Relaxed structures: Co2Ni2SiGe

Hydrostatic pressure was applied to Co2Ni2SiGe. The atoms and the lattice relaxed at each pressure.

Co2Ni2SiGe (P-6m2), unstable to distortion according to a learned potential, relaxed in PBE (VASP):
{"group": "P-6m2", "cell": {"a": 3.962, "c": 4.992}, "sites": [["Co", "1b", 0, 0, 0.5], ["Co", "1c", "1/3", "2/3", 0], ["Ge", "1d", "1/3", "2/3", 0.5], ["Ni", "2i", "2/3", "1/3", 0.2457], ["Si", "1a", 0, 0, 0]]}

Co2Ni2SiGe (P-6m2), unstable to distortion according to a learned potential, relaxed in r2SCAN (GPAW):
{"group": "P-6m2", "cell": {"a": 3.924, "c": 4.939}, "sites": [["Co", "1b", 0, 0, 0.5], ["Co", "1c", "1/3", "2/3", 0], ["Ge", "1d", "1/3", "2/3", 0.5], ["Ni", "2i", "2/3", "1/3", 0.246], ["Si", "1a", 0, 0, 0]]}

Co2Ni2SiGe (P-6m2), at 2 GPa, relaxed in PBE (VASP):
{"group": "P-6m2", "cell": {"a": 3.951, "c": 4.972}, "sites": [["Co", "1b", 0, 0, 0.5], ["Co", "1c", "1/3", "2/3", 0], ["Ge", "1d", "1/3", "2/3", 0.5], ["Ni", "2i", "2/3", "1/3", 0.2458], ["Si", "1a", 0, 0, 0]]}

Co2Ni2SiGe (P-6m2), at 4 GPa, relaxed in PBE (VASP):
{"group": "P-6m2", "cell": {"a": 3.94, "c": 4.952}, "sites": [["Co", "1b", 0, 0, 0.5], ["Co", "1c", "1/3", "2/3", 0], ["Ge", "1d", "1/3", "2/3", 0.5], ["Ni", "2i", "2/3", "1/3", 0.2459], ["Si", "1a", 0, 0, 0]]}

Co2Ni2SiGe (P-6m2), at 6 GPa, relaxed in PBE (VASP):
{"group": "P-6m2", "cell": {"a": 3.93, "c": 4.934}, "sites": [["Co", "1b", 0, 0, 0.5], ["Co", "1c", "1/3", "2/3", 0], ["Ge", "1d", "1/3", "2/3", 0.5], ["Ni", "2i", "2/3", "1/3", 0.2459], ["Si", "1a", 0, 0, 0]]}

Co2Ni2SiGe (P-6m2), at 8 GPa, relaxed in PBE (VASP):
{"group": "P-6m2", "cell": {"a": 3.92, "c": 4.916}, "sites": [["Co", "1b", 0, 0, 0.5], ["Co", "1c", "1/3", "2/3", 0], ["Ge", "1d", "1/3", "2/3", 0.5], ["Ni", "2i", "2/3", "1/3", 0.246], ["Si", "1a", 0, 0, 0]]}

Co2Ni2SiGe (P-6m2), at 8 GPa, relaxed in r2SCAN (GPAW):
{"group": "P-6m2", "cell": {"a": 3.887, "c": 4.871}, "sites": [["Co", "1b", 0, 0, 0.5], ["Co", "1c", "1/3", "2/3", 0], ["Ge", "1d", "1/3", "2/3", 0.5], ["Ni", "2i", "2/3", "1/3", 0.2463], ["Si", "1a", 0, 0, 0]]}
